Relaxed structures: TaRu8

A uniaxial stress strained TaRu8 along [001]. Positive strain is tensile. The atoms and the rest of the lattice relaxed, so that the only stress is the imposed one.

TaRu8 (I4/mmm), relaxed in r2SCAN (VASP):
{"group": "I4/mmm", "cell": {"a": 8.154, "c": 3.815}, "sites": [["Ru", "8h", 0.1726, 0.1726, 0.5], ["Ru", "8i", 0, 0.3375, 0], ["Ta", "2a", 0, 0, 0]]}

TaRu8 (I4/mmm), -0.5% uniaxial strain along [001], relaxed in r2SCAN (VASP):
{"group": "I4/mmm", "cell": {"a": 8.167, "c": 3.796}, "sites": [["Ru", "8h", 0.1725, 0.1725, 0.5], ["Ru", "8i", 0, 0.3374, 0], ["Ta", "2a", 0, 0, 0]]}

TaRu8 (I4/mmm), -0.5% uniaxial strain along [001], relaxed in PBEsol (VASP):
{"group": "I4/mmm", "cell": {"a": 8.12, "c": 3.773}, "sites": [["Ru", "8h", 0.1723, 0.1723, 0.5], ["Ru", "8i", 0, 0.3373, 0], ["Ta", "2a", 0, 0, 0]]}

TaRu8 (I4/mmm), +0.5% uniaxial strain along [001], relaxed in r2SCAN (VASP):
{"group": "I4/mmm", "cell": {"a": 8.14, "c": 3.834}, "sites": [["Ru", "8h", 0.1726, 0.1726, 0.5], ["Ru", "8i", 0, 0.3375, 0], ["Ta", "2a", 0, 0, 0]]}

TaRu8 (I4/mmm), +0.5% uniaxial strain along [001], relaxed in PBEsol (VASP):
{"group": "I4/mmm", "cell": {"a": 8.093, "c": 3.811}, "sites": [["Ru", "8h", 0.1724, 0.1724, 0.5], ["Ru", "8i", 0, 0.3374, 0], ["Ta", "2a", 0, 0, 0]]}

TaRu8 (I4/mmm), +1% uniaxial strain along [001], relaxed in r2SCAN (VASP):
{"group": "I4/mmm", "cell": {"a": 8.127, "c": 3.853}, "sites": [["Ru", "8h", 0.1726, 0.1726, 0.5], ["Ru", "8i", 0, 0.3375, 0], ["Ta", "2a", 0, 0, 0]]}

TaRu8 (I4/mmm), +1% uniaxial strain along [001], relaxed in PBEsol (VASP):
{"group": "I4/mmm", "cell": {"a": 8.08, "c": 3.83}, "sites": [["Ru", "8h", 0.1724, 0.1724, 0.5], ["Ru", "8i", 0, 0.3374, 0], ["Ta", "2a", 0, 0, 0]]}

TaRu8 (I4/mmm), +1% uniaxial strain along [001], other dimensions held, relaxed in r2SCAN (VASP):
{"group": "I4/mmm", "cell": {"a": 8.154, "c": 3.853}, "sites": [["Ru", "8h", 0.1727, 0.1727, 0.5], ["Ru", "8i", 0, 0.3375, 0], ["Ta", "2a", 0, 0, 0]]}

TaRu8 (I4/mmm), +1% uniaxial strain along [001], other dimensions held, relaxed in PBEsol (VASP):
{"group": "I4/mmm", "cell": {"a": 8.106, "c": 3.83}, "sites": [["Ru", "8h", 0.1725, 0.1725, 0.5], ["Ru", "8i", 0, 0.3375, 0], ["Ta", "2a", 0, 0, 0]]}
